Monoclinic Sb4Se3Te3 from first principles

The starting structure is that of Sb2Te3 (C2/c), with half of the Te replaced by Se in one ordered arrangement.

How was it computed?
PBEsol: plane-wave DFT (VASP), gave the structure
HSE06@PBE: hybrid DFT (GPAW), at the PBEsol geometry
PET-OMAD-S: machine-learned potential, relaxed for itself
GLLB-SC: DFT with a model potential (GPAW), at the PBEsol geometry

Computing times, on virtual CPUs of a shared server
Method | k-points | One run
PBEsol (VASP) | 4×4×4 | not given
GLLB-SC (GPAW) | 4×4×4 | 55 s on 8 CPUs
HSE06@PBE (GPAW) | 2×2×2 | 96 s on 2 CPUs
PET-OMAD-S | n/a | under 1 s on 1 CPU
One run is the wall time to compute the 10-atom cell from scratch, at fixed geometry with those k-points, plus any analysis of its bands, orbitals and charges, which differs between methods.

A machine-learned potential finds that this structure, once disturbed, distorts and gains at least 44 meV per atom. The HSE06@PBE k-mesh misses a band edge, which was reached by a step of 0.09 eV along the PBEsol bands. Spin-orbit coupling is left out of the properties listed below, though the crystal holds Te.

Where are the atoms?
The crystal is monoclinic, C2 (No. 5), with a = 10.585 Å, b = 7.774 Å, c = 7.342 Å, β = 105.0°. Its sites are Se 4c (0.1653, 0.966, 0.208), 2a (0, 0.385, 0); Sb 4c (0.3344, 0.130, 0.056), 4c (0.1835, 0.349, 0.468); Te 4c (0.1339, 0.053, 0.714), 2b (0, 0.620, 1/2).

What is known of its stability?
At 0 K, PET-OMAD-S finds almost no stiffness against one strain.

What does the calculation predict?
Band gap (eV): PBEsol gives 0.07, HSE06@PBE gives 0.48, GLLB-SC gives 0.41
Formation energy (eV/atom): PBEsol gives −0.083, PET-OMAD-S gives −0.086
Volume per atom (Å³): PBEsol gives 29.18, PET-OMAD-S gives 29.18